Computed properties of LiSn2Br5 (P1)

LiSn2Br5 was derived from LiSn2Cl5 (P1) by replacing Cl by Br.

We optimised the atoms and lattice with plane-wave PBEsol in our DFT code. We then ran G0W0@r2SCAN (VASP) on the result.

Computing times, on virtual CPUs of a shared AMD EPYC server
Method | k-points | One run
PBEsol (our DFT code) | 5×5×4 | 58 s on 1 CPU
DD-r2SCANH+SOC (our DFT code) | 3×3×2 | 4.8 min on 2 CPUs
HSE06 (VASP) | 3×3×2 | not given
G0W0@r2SCAN (VASP) | 3×3×2 | not given
evGW0@r2SCAN (VASP) | 2×2×2 | not given
One run is the wall time to compute the 8-atom cell from scratch, at fixed geometry with those k-points, plus any analysis of its bands, orbitals and charges, which differs between methods. One run of DD-r2SCANH+SOC (our DFT code) leaves out the run for its permittivity.

The cell's proportions changed by 44% as it relaxed. The G0W0@r2SCAN k-mesh misses a band edge, which was reached by a step of 0.78 eV along the PBEsol bands. The formation energy's elemental references include the Br2 molecule.

{"space_group": "P1 (No. 1)", "abc_angstrom": [5.999, 6.98, 7.002], "angles": [83.76, 72.74, 65.16], "sites": [["Li", "1a", 0.0202, 0.9777, 0.9793], ["Br", "1a", 0.3544, 0.6192, 0.7682], ["Br", "1a", 0.7584, 0.4181, 0.2287], ["Br", "1a", 0.0531, 0.2185, 0.6761], ["Br", "1a", 0.5763, 0.0013, 0.9916], ["Br", "1a", 0.0538, 0.8175, 0.3249], ["Sn", "1a", 0.4833, 0.8213, 0.3913], ["Sn", "1a", 0.6347, 0.2123, 0.5966]]}

At 0 K, PBEsol finds almost no stiffness against one strain.

Property | PBEsol | G0W0@r2SCAN
Band gap (eV) | 1.74 | 3.10
Formation energy (eV/atom) | −1.062 | n/a
Volume per atom (Å³) | 31.76 | n/a
Mean static permittivity | 22.3 | n/a

In PBEsol the gap is indirect; the valence edge is mainly Br p and Sn s; the conduction edge is mainly Sn p. The self-consistent evGW0@r2SCAN in the program VASP gives a band gap of 3.11 eV. LDA in the program VASP has no result, as it relaxes the parent to another structure. r2SCAN in our DFT code has no result, as it relaxes the parent to another structure.